Relaxed structures: Ti4Ru5Si

One point defect at a time was put into Ti4Ru5Si: Ru vacancy (site 1 of 3); Ti-on-Ru antisite (site 1 of 3); Si-on-Ru antisite (site 3 of 3). The perfect cell has 40 atoms. Its lattice was held, and the atoms relaxed.

Ti4Ru5Si (P4/mmm), relaxed in PBEsol:
{"group": "P4/mmm", "cell": {"a": 3.024, "c": 15.038}, "sites": [["Ru", "1c", 0.5, 0.5, 0], ["Ru", "2h", 0.5, 0.5, 0.2035], ["Ru", "2h", 0.5, 0.5, 0.4071], ["Si", "1b", 0, 0, 0.5], ["Ti", "2g", 0, 0, 0.1013], ["Ti", "2g", 0, 0, 0.3045]]}

Ti4Ru5Si (P4/mmm), relaxed in r2SCAN+SOC:
{"group": "P4/mmm", "cell": {"a": 3.042, "c": 15.118}, "sites": [["Ru", "1c", 0.5, 0.5, 0], ["Ru", "2h", 0.5, 0.5, 0.2038], ["Ru", "2h", 0.5, 0.5, 0.4075], ["Si", "1b", 0, 0, 0.5], ["Ti", "2g", 0, 0, 0.1015], ["Ti", "2g", 0, 0, 0.3051]]}

A neutral Ru vacancy (site 1 of 3) in Ti4Ru5Si (P4/mmm), 40-atom cell, relaxed in r2SCAN:
{"group": "I4/mmm", "cell": {"a": 6.082, "c": 30.235}, "sites": [["Ru", "2a", 0, 0, 0], ["Ru", "4c", 0, 0.5, 0], ["Ru", "4e", 0, 0, 0.1008], ["Ru", "4e", 0, 0, 0.2031], ["Ru", "4e", 0, 0, 0.2957], ["Ru", "4e", 0, 0, 0.3977], ["Ru", "8g", 0, 0.5, 0.1015], ["Ru", "8g", 0, 0.5, 0.2036], ["Si", "8f", 0.25, 0.25, 0.25], ["Ti", "16m", 0.2452, 0.2452, 0.4502], ["Ti", "16m", 0.2497, 0.2497, 0.1523]]}

A neutral Ru vacancy (site 1 of 3) in Ti4Ru5Si (P4/mmm), 40-atom cell, relaxed in PBEsol:
{"group": "I4/mmm", "cell": {"a": 6.047, "c": 30.076}, "sites": [["Ru", "2b", 0, 0, 0.5], ["Ru", "4c", 0, 0.5, 0], ["Ru", "4e", 0, 0, 0.1022], ["Ru", "4e", 0, 0, 0.2041], ["Ru", "4e", 0, 0, 0.2971], ["Ru", "4e", 0, 0, 0.3995], ["Ru", "8g", 0, 0.5, 0.1013], ["Ru", "8g", 0, 0.5, 0.2035], ["Si", "8f", 0.25, 0.25, 0.25], ["Ti", "16m", 0.2452, 0.2452, 0.0497], ["Ti", "16m", 0.2497, 0.2497, 0.348]]}

A neutral Ru vacancy (site 1 of 3) in Ti4Ru5Si (P4/mmm), 40-atom cell, relaxed in r2SCAN+SOC:
{"group": "I4/mmm", "cell": {"a": 6.083, "c": 30.236}, "sites": [["Ru", "2b", 0, 0, 0.5], ["Ru", "4c", 0, 0.5, 0], ["Ru", "4e", 0, 0, 0.1023], ["Ru", "4e", 0, 0, 0.2043], ["Ru", "4e", 0, 0, 0.2969], ["Ru", "4e", 0, 0, 0.3992], ["Ru", "8g", 0, 0.5, 0.1015], ["Ru", "8g", 0, 0.5, 0.2037], ["Si", "8f", 0.25, 0.25, 0.25], ["Ti", "16m", 0.2452, 0.2452, 0.0498], ["Ti", "16m", 0.2497, 0.2497, 0.3477]]}

A neutral Ti-on-Ru antisite (site 1 of 3) in Ti4Ru5Si (P4/mmm), 40-atom cell, relaxed in r2SCAN:
{"group": "I4/mmm", "cell": {"a": 6.082, "c": 30.235}, "sites": [["Ru", "2a", 0, 0, 0], ["Ru", "4c", 0, 0.5, 0], ["Ru", "4e", 0, 0, 0.1024], ["Ru", "4e", 0, 0, 0.2036], ["Ru", "4e", 0, 0, 0.2958], ["Ru", "4e", 0, 0, 0.3977], ["Ru", "8g", 0, 0.5, 0.1028], ["Ru", "8g", 0, 0.5, 0.2039], ["Si", "8f", 0.25, 0.25, 0.25], ["Ti", "2b", 0, 0, 0.5], ["Ti", "16m", 0.2477, 0.2477, 0.0515], ["Ti", "16m", 0.2497, 0.2497, 0.3471]]}

A neutral Ti-on-Ru antisite (site 1 of 3) in Ti4Ru5Si (P4/mmm), 40-atom cell, relaxed in PBEsol:
{"group": "I4/mmm", "cell": {"a": 6.047, "c": 30.076}, "sites": [["Ru", "2b", 0, 0, 0.5], ["Ru", "4c", 0, 0.5, 0], ["Ru", "4e", 0, 0, 0.1023], ["Ru", "4e", 0, 0, 0.2041], ["Ru", "4e", 0, 0, 0.2966], ["Ru", "4e", 0, 0, 0.3979], ["Ru", "8g", 0, 0.5, 0.1025], ["Ru", "8g", 0, 0.5, 0.2037], ["Si", "8f", 0.25, 0.25, 0.25], ["Ti", "2a", 0, 0, 0], ["Ti", "16m", 0.248, 0.248, 0.4487], ["Ti", "16m", 0.2497, 0.2497, 0.1526]]}

A neutral Ti-on-Ru antisite (site 1 of 3) in Ti4Ru5Si (P4/mmm), 40-atom cell, relaxed in r2SCAN+SOC:
{"group": "I4/mmm", "cell": {"a": 6.083, "c": 30.236}, "sites": [["Ru", "2b", 0, 0, 0.5], ["Ru", "4c", 0, 0.5, 0], ["Ru", "4e", 0, 0, 0.1023], ["Ru", "4e", 0, 0, 0.2042], ["Ru", "4e", 0, 0, 0.2964], ["Ru", "4e", 0, 0, 0.3976], ["Ru", "8g", 0, 0.5, 0.1028], ["Ru", "8g", 0, 0.5, 0.2039], ["Si", "8f", 0.25, 0.25, 0.25], ["Ti", "2a", 0, 0, 0], ["Ti", "16m", 0.2477, 0.2477, 0.4485], ["Ti", "16m", 0.2497, 0.2497, 0.1529]]}

A neutral Si-on-Ru antisite (site 3 of 3) in Ti4Ru5Si (P4/mmm), 40-atom cell, relaxed in r2SCAN (doubtful: the result may have an error that comes from the set-up or the analysis):
{"group": "I4mm", "cell": {"a": 6.082, "c": 30.235}, "sites": [["Ru", "2a", 0, 0, 0.0475], ["Ru", "2a", 0, 0, 0.1479], ["Ru", "2a", 0, 0, 0.2499], ["Ru", "2a", 0, 0, 0.3513], ["Ru", "2a", 0, 0, 0.5389], ["Ru", "2a", 0, 0, 0.6477], ["Ru", "2a", 0, 0, 0.7501], ["Ru", "2a", 0, 0, 0.8526], ["Ru", "2a", 0, 0, 0.9536], ["Ru", "4b", 0, 0.5, 0.0459], ["Ru", "4b", 0, 0.5, 0.1481], ["Ru", "4b", 0, 0.5, 0.2499], ["Ru", "4b", 0, 0.5, 0.3518], ["Ru", "4b", 0, 0.5, 0.4533], ["Si", "2a", 0, 0, 0.4566], ["Si", "8c", 0.2387, 0.2387, 0.0011], ["Ti", "8c", 0.2468, 0.2468, 0.402], ["Ti", "8c", 0.2484, 0.2484, 0.5982], ["Ti", "8c", 0.2492, 0.2492, 0.8006], ["Ti", "8c", 0.2497, 0.2497, 0.1995]]}

A neutral Si-on-Ru antisite (site 3 of 3) in Ti4Ru5Si (P4/mmm), 40-atom cell, relaxed in PBEsol (doubtful: the result may have an error that comes from the set-up or the analysis):
{"group": "I4mm", "cell": {"a": 6.047, "c": 30.076}, "sites": [["Ru", "2a", 0, 0, 0.0477], ["Ru", "2a", 0, 0, 0.1481], ["Ru", "2a", 0, 0, 0.2498], ["Ru", "2a", 0, 0, 0.3511], ["Ru", "2a", 0, 0, 0.5392], ["Ru", "2a", 0, 0, 0.648], ["Ru", "2a", 0, 0, 0.7501], ["Ru", "2a", 0, 0, 0.8524], ["Ru", "2a", 0, 0, 0.9534], ["Ru", "4b", 0, 0.5, 0.0461], ["Ru", "4b", 0, 0.5, 0.1483], ["Ru", "4b", 0, 0.5, 0.2499], ["Ru", "4b", 0, 0.5, 0.3516], ["Ru", "4b", 0, 0.5, 0.4532], ["Si", "2a", 0, 0, 0.4561], ["Si", "8c", 0.2393, 0.2393, 0.0012], ["Ti", "8c", 0.2469, 0.2469, 0.4018], ["Ti", "8c", 0.2484, 0.2484, 0.5984], ["Ti", "8c", 0.2493, 0.2493, 0.8005], ["Ti", "8c", 0.2497, 0.2497, 0.1995]]}

A neutral Si-on-Ru antisite (site 3 of 3) in Ti4Ru5Si (P4/mmm), 40-atom cell, relaxed in r2SCAN+SOC (doubtful: the result may have an error that comes from the set-up or the analysis):
{"group": "I4mm", "cell": {"a": 6.083, "c": 30.236}, "sites": [["Ru", "2a", 0, 0, 0.0475], ["Ru", "2a", 0, 0, 0.1479], ["Ru", "2a", 0, 0, 0.2499], ["Ru", "2a", 0, 0, 0.3513], ["Ru", "2a", 0, 0, 0.5389], ["Ru", "2a", 0, 0, 0.6477], ["Ru", "2a", 0, 0, 0.7501], ["Ru", "2a", 0, 0, 0.8526], ["Ru", "2a", 0, 0, 0.9536], ["Ru", "4b", 0, 0.5, 0.0459], ["Ru", "4b", 0, 0.5, 0.1481], ["Ru", "4b", 0, 0.5, 0.2499], ["Ru", "4b", 0, 0.5, 0.3518], ["Ru", "4b", 0, 0.5, 0.4533], ["Si", "2a", 0, 0, 0.4567], ["Si", "8c", 0.2387, 0.2387, 0.0011], ["Ti", "8c", 0.2468, 0.2468, 0.402], ["Ti", "8c", 0.2484, 0.2484, 0.5982], ["Ti", "8c", 0.2492, 0.2492, 0.8006], ["Ti", "8c", 0.2497, 0.2497, 0.1995]]}
